Relaxed structures: CoPt2NiSi4

A uniaxial stress strained CoPt2NiSi4 along [001]. Positive strain is tensile. Indices refer to the conventional cell of the ordered crystal (Pm). The atoms and the rest of the lattice relaxed, so that the only stress is the imposed one.

CoPt2NiSi4 (Pm), relaxed in PBEsol (VASP):
{"group": "Pm", "cell": {"a": 5.327, "b": 3.389, "c": 5.84, "beta": 90.13}, "sites": [["Co", "1b", 0.4949, 0.5, 0.6984], ["Ni", "1b", 0.9925, 0.5, 0.8024], ["Pt", "1a", 0.4999, 0, 0.3165], ["Pt", "1a", 0.9991, 0, 0.1814], ["Si", "1a", 0.1911, 0, 0.6075], ["Si", "1a", 0.6749, 0, 0.8962], ["Si", "1b", 0.3267, 0.5, 0.0556], ["Si", "1b", 0.8207, 0.5, 0.442]]}

CoPt2NiSi4 (Pm), -1% uniaxial strain along [001], relaxed in PBEsol (VASP):
{"group": "Pm", "cell": {"a": 5.33, "b": 3.41, "c": 5.781, "beta": 90.14}, "sites": [["Co", "1b", 0.4947, 0.5, 0.6976], ["Ni", "1b", 0.9923, 0.5, 0.803], ["Pt", "1a", 0.5005, 0, 0.3168], ["Pt", "1a", 0.9997, 0, 0.1813], ["Si", "1a", 0.1904, 0, 0.6091], ["Si", "1a", 0.674, 0, 0.8947], ["Si", "1b", 0.3274, 0.5, 0.057], ["Si", "1b", 0.821, 0.5, 0.4404]]}

CoPt2NiSi4 (Pm), -2% uniaxial strain along [001], relaxed in PBEsol (VASP):
{"group": "Pm", "cell": {"a": 5.332, "b": 3.433, "c": 5.722, "beta": 90.14}, "sites": [["Co", "1b", 0.4944, 0.5, 0.6968], ["Ni", "1b", 0.9921, 0.5, 0.8037], ["Pt", "1a", 0.0003, 0, 0.1812], ["Pt", "1a", 0.5011, 0, 0.3171], ["Si", "1a", 0.1897, 0, 0.6108], ["Si", "1a", 0.6731, 0, 0.8931], ["Si", "1b", 0.328, 0.5, 0.0585], ["Si", "1b", 0.8212, 0.5, 0.4387]]}

CoPt2NiSi4 (Pm), -3% uniaxial strain along [001], relaxed in PBEsol (VASP):
{"group": "Pm", "cell": {"a": 5.333, "b": 3.457, "c": 5.664, "beta": 90.14}, "sites": [["Co", "1b", 0.4942, 0.5, 0.696], ["Ni", "1b", 0.9919, 0.5, 0.8045], ["Pt", "1a", 0.0009, 0, 0.1812], ["Pt", "1a", 0.5016, 0, 0.3173], ["Si", "1a", 0.1891, 0, 0.6127], ["Si", "1a", 0.6723, 0, 0.8912], ["Si", "1b", 0.3286, 0.5, 0.0602], ["Si", "1b", 0.8215, 0.5, 0.4369]]}

CoPt2NiSi4 (Pm), -3% uniaxial strain along [001], other dimensions held, relaxed in PBEsol (VASP):
{"group": "Pm", "cell": {"a": 5.327, "b": 3.39, "c": 5.664, "beta": 90.13}, "sites": [["Co", "1b", 0.4934, 0.5, 0.6953], ["Ni", "1b", 0.9909, 0.5, 0.8054], ["Pt", "1a", 0.0016, 0, 0.1809], ["Pt", "1a", 0.5023, 0, 0.3174], ["Si", "1a", 0.1884, 0, 0.6104], ["Si", "1a", 0.6725, 0, 0.8932], ["Si", "1b", 0.3286, 0.5, 0.0574], ["Si", "1b", 0.8223, 0.5, 0.44]]}
